Relaxed structures: MgZn2O3

One point defect at a time was put into MgZn2O3: O vacancy (site 5 of 6); Zn vacancy (site 2 of 4). The perfect cell has 36 atoms. Its lattice was held, and the atoms relaxed.

A neutral O vacancy (site 5 of 6) in MgZn2O3 (P3m1), 36-atom cell, relaxed in PBE (VASP):
{"group": "P31m", "cell": {"a": 5.705, "c": 15.746}, "sites": [["Mg", "1a", 0, 0, 0.1719], ["Mg", "2b", "1/3", "2/3", 0.1659], ["Mg", "3c", 0, 0.6657, 0.3339], ["O", "1a", 0, 0, 0.3686], ["O", "1a", 0, 0, 0.7046], ["O", "2b", "1/3", "2/3", 0.0393], ["O", "2b", "1/3", "2/3", 0.3694], ["O", "2b", "1/3", "2/3", 0.7072], ["O", "3c", 0, 0.6666, 0.5375], ["O", "3c", 0, 0.6667, 0.2061], ["O", "3c", 0, 0.6694, 0.8748], ["Zn", "1a", 0, 0, 0.4978], ["Zn", "1a", 0, 0, 0.8326], ["Zn", "2b", "1/3", "2/3", 0.4979], ["Zn", "2b", "1/3", "2/3", 0.837], ["Zn", "3c", 0, 0.6651, 0.6668], ["Zn", "3c", 0, 0.6985, 0.0032]]}

A neutral Zn vacancy (site 2 of 4) in MgZn2O3 (P3m1), 36-atom cell, spin-polarized, relaxed in PBE (VASP):
{"group": "P31m", "cell": {"a": 5.705, "c": 15.746}, "sites": [["Mg", "1a", 0, 0, 0.3333], ["Mg", "2b", "1/3", "2/3", 0.3361], ["Mg", "3c", 0, 0.3354, 0.1703], ["O", "1a", 0, 0, 0.2066], ["O", "1a", 0, 0, 0.5403], ["O", "1a", 0, 0, 0.8584], ["O", "2b", "1/3", "2/3", 0.2109], ["O", "2b", "1/3", "2/3", 0.5374], ["O", "2b", "1/3", "2/3", 0.8713], ["O", "3c", 0, 0.3315, 0.3716], ["O", "3c", 0, 0.3372, 0.7043], ["O", "3c", 0, 0.3885, 0.0456], ["Zn", "1a", 0, 0, 0.6688], ["Zn", "2b", "1/3", "2/3", 0.6648], ["Zn", "2b", "1/3", "2/3", 0.9983], ["Zn", "3c", 0, 0.3306, 0.8338], ["Zn", "3c", 0, 0.3309, 0.4982]]}
